Relaxed structures: Sc3As2S

Films of Sc3As2S with (10-10) faces were cut to different thicknesses. Each has the bulk's composition, and bare surfaces. Indices refer to the conventional cell of the ordered crystal (P-3m1). On the cubic axes of the simpler crystal in which S and As aren't told apart, (10-10) is of the type {211}. The in-plane lattice was held at the bulk's, and all atoms relaxed.

Sc3As2S (P-3m1), relaxed in r2SCAN+D3(BJ):
{"group": "P-3m1", "cell": {"a": 3.791, "c": 9.272}, "sites": [["As", "2d", "1/3", "2/3", 0.8292], ["S", "1b", 0, 0, 0.5], ["Sc", "1a", 0, 0, 0], ["Sc", "2d", "1/3", "2/3", 0.3353]]}

The (10-10) surface of Sc3As2S (P-3m1), 6.5 Å film, relaxed in r2SCAN:
12
Lattice="3.8152 0 0 0 9.3317 0 0 0 18.4394" pbc="T T F"
As 0 7.706 6.447
Sc 0 3.348 6.814
Sc 1.908 9.128 7.502
S 1.908 4.65 7.678
As 0 1.529 8.552
Sc 0 6.307 8.587
Sc 1.908 3.024 9.852
As 1.908 7.803 9.887
S 0 4.682 10.761
Sc 0 0.203 10.937
Sc 1.908 5.984 11.625
As 1.908 1.626 11.992

The (10-10) surface of Sc3As2S (P-3m1), 6.5 Å film, relaxed in PBEsol:
12
Lattice="3.7686 0 0 0 9.2199 0 0 0 18.4394" pbc="T T F"
As 0 7.564 6.466
Sc 0 3.317 6.836
Sc 1.884 9.021 7.523
S 1.884 4.618 7.675
As 0 1.495 8.564
Sc 0 6.192 8.64
Sc 1.884 3.028 9.8
As 1.884 7.725 9.875
S 0 4.602 10.765
Sc 0 0.199 10.916
Sc 1.884 5.903 11.603
As 1.884 1.656 11.974

The (10-10) surface of Sc3As2S (P-3m1), 6.5 Å film, relaxed in r2SCAN+D3(BJ):
12
Lattice="3.7911 0 0 0 9.2723 0 0 0 18.4394" pbc="T T F"
As 0 7.658 6.43
Sc 0 3.286 6.807
Sc 1.896 9.093 7.49
S 1.896 4.608 7.672
As 0 1.513 8.584
Sc 0 6.262 8.573
Sc 1.896 3.01 9.866
As 1.896 7.76 9.856
S 0 4.665 10.767
Sc 0 0.179 10.949
Sc 1.896 5.986 11.633
As 1.896 1.615 12.01

The (10-10) surface of Sc3As2S (P-3m1), 9.8 Å film, relaxed in r2SCAN:
18
Lattice="3.8152 0 0 0 9.3317 0 0 0 21.703" pbc="T T F"
As 0 7.733 6.398
Sc 0 3.301 6.754
Sc 1.908 9.148 7.472
S 1.908 4.654 7.627
Sc 0 6.306 8.545
As 0 1.56 8.589
Sc 1.908 3.108 9.788
As 1.908 7.763 9.769
Sc 0 0 10.852
S 0 4.666 10.852
As 1.908 1.569 11.934
Sc 1.908 6.224 11.915
As 0 7.772 13.114
Sc 0 3.026 13.158
S 1.908 4.678 14.076
Sc 1.908 0.184 14.231
Sc 0 6.031 14.949
As 0 1.599 15.305

The (10-10) surface of Sc3As2S (P-3m1), 9.8 Å film, relaxed in PBEsol:
18
Lattice="3.7686 0 0 0 9.2199 0 0 0 21.703" pbc="T T F"
As 0 7.546 6.431
Sc 0 3.324 6.825
Sc 1.884 9.012 7.534
S 1.884 4.639 7.67
As 0 1.515 8.585
Sc 0 6.173 8.66
Sc 1.884 3.092 9.787
As 1.884 7.672 9.798
Sc 0 0 10.852
S 0 4.61 10.852
As 1.884 1.548 11.905
Sc 1.884 6.128 11.916
Sc 0 3.047 13.043
As 0 7.705 13.118
S 1.884 4.581 14.033
Sc 1.884 0.207 14.17
Sc 0 5.896 14.878
As 0 1.674 15.272

The (10-10) surface of Sc3As2S (P-3m1), 9.8 Å film, relaxed in r2SCAN+D3(BJ):
18
Lattice="3.7911 0 0 0 9.2723 0 0 0 21.703" pbc="T T F"
As 0 7.667 6.396
Sc 0 3.263 6.749
Sc 1.896 9.097 7.48
S 1.896 4.619 7.633
As 0 1.543 8.601
Sc 0 6.252 8.557
Sc 1.896 3.09 9.792
As 1.896 7.712 9.769
Sc 0 0 10.852
S 0 4.636 10.852
As 1.896 1.56 11.934
Sc 1.896 6.183 11.911
Sc 0 3.021 13.146
As 0 7.73 13.102
S 1.896 4.653 14.07
Sc 1.896 0.176 14.223
Sc 0 6.01 14.954
As 0 1.606 15.307

The (10-10) surface of Sc3As2S (P-3m1), 13.1 Å film, relaxed in r2SCAN:
24
Lattice="3.8152 0 0 0 9.3317 0 0 0 24.9667" pbc="T T F"
As 0 7.737 6.362
Sc 0 3.307 6.735
Sc 1.908 9.13 7.46
S 1.908 4.663 7.612
Sc 0 6.306 8.506
As 0 1.557 8.564
Sc 1.908 3.103 9.755
As 1.908 7.748 9.755
S 0 4.673 10.836
Sc 0 9.316 10.828
As 1.908 1.584 11.927
Sc 1.908 6.216 11.934
Sc 0 3.116 13.033
As 0 7.748 13.039
Sc 1.908 0.016 14.139
S 1.908 4.658 14.13
As 0 1.584 15.212
Sc 0 6.229 15.211
As 1.908 7.775 16.402
Sc 1.908 3.026 16.461
S 0 4.669 17.354
Sc 0 0.201 17.507
Sc 1.908 6.025 18.232
As 1.908 1.595 18.604

The (10-10) surface of Sc3As2S (P-3m1), 13.1 Å film, relaxed in PBEsol:
24
Lattice="3.7686 0 0 0 9.2199 0 0 0 24.9667" pbc="T T F"
As 0 7.549 6.426
Sc 0 3.33 6.825
Sc 1.884 8.994 7.545
S 1.884 4.64 7.681
As 0 1.516 8.58
Sc 0 6.173 8.648
Sc 1.884 3.086 9.791
As 1.884 7.658 9.806
S 0 4.616 10.848
Sc 0 9.207 10.857
As 1.884 1.566 11.931
Sc 1.884 6.106 11.956
Sc 0 3.114 13.01
As 0 7.654 13.035
Sc 1.884 0.013 14.109
S 1.884 4.604 14.119
As 0 1.561 15.161
Sc 0 6.134 15.176
Sc 1.884 3.047 16.319
As 1.884 7.704 16.386
S 0 4.579 17.286
Sc 0 0.225 17.422
Sc 1.884 5.89 18.142
As 1.884 1.671 18.541

The (10-10) surface of Sc3As2S (P-3m1), 13.1 Å film, relaxed in r2SCAN+D3(BJ):
24
Lattice="3.7911 0 0 0 9.2723 0 0 0 24.9667" pbc="T T F"
As 0 7.672 6.373
Sc 0 3.267 6.739
Sc 1.896 9.08 7.479
S 1.896 4.626 7.625
Sc 0 6.253 8.528
As 0 1.541 8.587
Sc 1.896 3.087 9.768
As 1.896 7.697 9.765
S 0 4.644 10.84
Sc 0 9.256 10.838
As 1.896 1.575 11.931
Sc 1.896 6.171 11.936
Sc 0 3.102 13.031
As 0 7.698 13.036
Sc 1.896 0.016 14.129
S 1.896 4.629 14.127
As 0 1.576 15.202
Sc 0 6.185 15.198
Sc 1.896 3.02 16.438
As 1.896 7.732 16.38
S 0 4.646 17.342
Sc 0 0.192 17.488
Sc 1.896 6.005 18.228
As 1.896 1.6 18.594

The (10-10) surface of Sc3As2S (P-3m1), 16.3 Å film, relaxed in r2SCAN:
30
Lattice="3.8152 0 0 0 9.3317 0 0 0 28.2303" pbc="T T F"
As 0 7.75 6.344
Sc 0 3.299 6.717
Sc 1.908 9.143 7.436
S 1.908 4.658 7.588
Sc 0 6.315 8.479
As 0 1.558 8.556
Sc 1.908 3.104 9.737
As 1.908 7.749 9.73
S 0 4.675 10.818
Sc 0 9.315 10.815
As 1.908 1.584 11.911
Sc 1.908 6.216 11.904
Sc 0 3.115 13.007
As 0 7.736 13.019
Sc 1.908 0 14.115
S 1.908 4.666 14.115
As 0 1.596 15.211
Sc 0 6.217 15.224
Sc 1.908 3.115 16.327
As 1.908 7.748 16.319
Sc 0 0.016 17.415
S 0 4.657 17.413
As 1.908 1.583 18.5
Sc 1.908 6.227 18.494
As 0 7.774 19.674
Sc 0 3.017 19.751
S 1.908 4.674 20.642
Sc 1.908 0.189 20.794
Sc 0 6.032 21.513
As 0 1.582 21.886

The (10-10) surface of Sc3As2S (P-3m1), 16.3 Å film, relaxed in PBEsol:
30
Lattice="3.7686 0 0 0 9.2199 0 0 0 28.2303" pbc="T T F"
As 0 7.564 6.43
Sc 0 3.322 6.822
Sc 1.884 9.007 7.537
S 1.884 4.638 7.672
As 0 1.517 8.59
Sc 0 6.177 8.637
Sc 1.884 3.088 9.784
As 1.884 7.661 9.798
S 0 4.615 10.851
Sc 0 9.21 10.86
As 1.884 1.567 11.935
Sc 1.884 6.112 11.938
Sc 0 3.108 13.017
As 0 7.643 13.036
Sc 1.884 0 14.115
S 1.884 4.61 14.115
As 0 1.577 15.195
Sc 0 6.112 15.213
Sc 1.884 3.108 16.292
As 1.884 7.653 16.295
Sc 0 0.01 17.37
S 0 4.605 17.379
As 1.884 1.559 18.432
Sc 1.884 6.132 18.446
Sc 0 3.042 19.594
As 0 7.703 19.641
S 1.884 4.582 20.558
Sc 1.884 0.213 20.693
Sc 0 5.898 21.408
As 0 1.656 21.801

The (10-10) surface of Sc3As2S (P-3m1), 16.3 Å film, relaxed in r2SCAN+D3(BJ):
30
Lattice="3.7911 0 0 0 9.2723 0 0 0 28.2303" pbc="T T F"
As 0 7.685 6.364
Sc 0 3.257 6.729
Sc 1.896 9.092 7.463
S 1.896 4.621 7.609
Sc 0 6.261 8.508
As 0 1.542 8.587
As 1.896 7.698 9.75
Sc 1.896 3.088 9.759
S 0 4.646 10.829
Sc 0 9.255 10.834
As 1.896 1.575 11.924
Sc 1.896 6.172 11.915
Sc 0 3.103 13.014
As 0 7.686 13.026
Sc 1.896 0 14.115
S 1.896 4.636 14.115
As 0 1.587 15.205
Sc 0 6.169 15.216
Sc 1.896 3.1 16.315
As 1.896 7.697 16.306
Sc 0 0.017 17.396
S 0 4.626 17.401
As 1.896 1.574 18.481
Sc 1.896 6.184 18.471
As 0 7.731 19.643
Sc 0 3.011 19.722
S 1.896 4.651 20.621
Sc 1.896 0.18 20.767
Sc 0 6.016 21.501
As 0 1.587 21.866
